Relaxed structures: BaNi2P4

One point defect at a time was put into BaNi2P4: Ni vacancy; Ba vacancy. The perfect cell has 28 atoms. Its lattice was held, and the atoms relaxed.

BaNi2P4 (I4/mmm), relaxed in PBEsol (VASP):
{"group": "I4/mmm", "cell": {"a": 6.509, "c": 5.707}, "sites": [["Ba", "2a", 0, 0, 0], ["Ni", "4d", 0, 0.5, 0.25], ["P", "8j", 0, 0.2429, 0.5]]}

A neutral Ni vacancy in BaNi2P4 (I4/mmm), 28-atom cell, relaxed in PBEsol (VASP):
{"group": "I-42m", "cell": {"a": 9.205, "c": 11.413}, "sites": [["Ba", "8i", 0.2407, 0.2407, 0.1233], ["Ni", "2b", 0, 0, 0.5], ["Ni", "4c", 0, 0.5, 0], ["Ni", "4d", 0, 0.5, 0.25], ["Ni", "4e", 0, 0, 0.2585], ["P", "8i", 0.1276, 0.1276, 0.8673], ["P", "8i", 0.1302, 0.1302, 0.3796], ["P", "16j", 0.1283, 0.3701, 0.8735]]}

A neutral Ba vacancy in BaNi2P4 (I4/mmm), 28-atom cell, relaxed in PBEsol (VASP):
{"group": "I4/mmm", "cell": {"a": 9.205, "c": 11.413}, "sites": [["Ba", "2b", 0, 0, 0.5], ["Ba", "4d", 0, 0.5, 0.25], ["Ni", "16m", 0.2455, 0.2455, 0.3726], ["P", "16l", 0.122, 0.3777, 0], ["P", "16m", 0.1205, 0.1205, 0.242]]}
